Computed properties of ZnAl3 (Cmmm)

The starting structure is a calculated one from the Alexandria database (agm003190367).

Our DFT code relaxed the cell in r2SCAN, with our DFT code's soft PAW datasets, plane waves to 500 eV, Gaussian smearing of 0.1 eV. A copy was also relaxed with the hybrid HSE06 (our DFT code).

Computing times, on virtual CPUs of a shared AMD EPYC server
Method | k-points | One run
r2SCAN (our DFT code) | 9×9×14 | 42 s on 1 CPU
r2SCAN+SOC (our DFT code) | 9×9×14 | 76 s on 1 CPU
SCAN+rVV10 (VASP) | 9×9×14 | not given
HSE06 (our DFT code) | 7×7×11 | 34 s on 2 CPUs
One run is the wall time to compute the 4-atom cell from scratch, at fixed geometry with those k-points, plus any analysis of its bands, orbitals and charges, which differs between methods.

The plasma energy is the unscreened one, from the bands' slopes on the Fermi surface, which was sampled on a fine grid of its own, and not on the k-mesh. It is not the plasmon's energy, which is shifted by transitions between bands. Among metals that have been measured, Drude fits to optical data mostly come within 10% of such values for simple and noble metals. They are up to about 40% lower for transition metals and their compounds, and lower still for strongly correlated ones. The mean over directions is a root mean square. The resistivity is only the part that phonons cause in a perfect, ordered crystal, by the Boltzmann equation with harmonic phonons and no thermal expansion. In tests, half of 74 compounds measured 1.1 to 2 times r2SCAN's value, or 1.2 to 2.1 times PBEsol's, in part from their defects. A quarter measured more, carbides often several times as much, and a few about a third less than was computed. The mean over directions is the inverse of the mean conductivity, and is near a polycrystal's value. HSE06 tends to make a metal's bands too wide and its moments too large, so a GGA is often nearer to measurement.

Formation energy (eV/atom): r2SCAN gives 0.028, HSE06 gives 0.023
Volume per atom (Å³): r2SCAN gives 15.64, HSE06 gives 16.13
Resistivity from phonons at 300 K (mean over directions), in μΩ cm: r2SCAN gives 3.97
Drude plasma energy (mean over directions), in eV: r2SCAN gives 10.58

It has no band gap in r2SCAN, and the states at the Fermi level are mainly Al p and Al s. It has none in HSE06 either.

At 0 K, r2SCAN finds no imaginary vibration in a supercell of 180 atoms. In r2SCAN it is unstable against its elements.

The crystal is orthorhombic (Cmmm). Its primitive cell in POSCAR format:
ZnAl3
1.0
2.7965 -3.9987 0
2.7965 3.9987 0
0 0 2.7973
Al Zn
3 1
Direct
0.5 0.5 0
0 0.5 0.5
0.5 0 0.5
0 0 0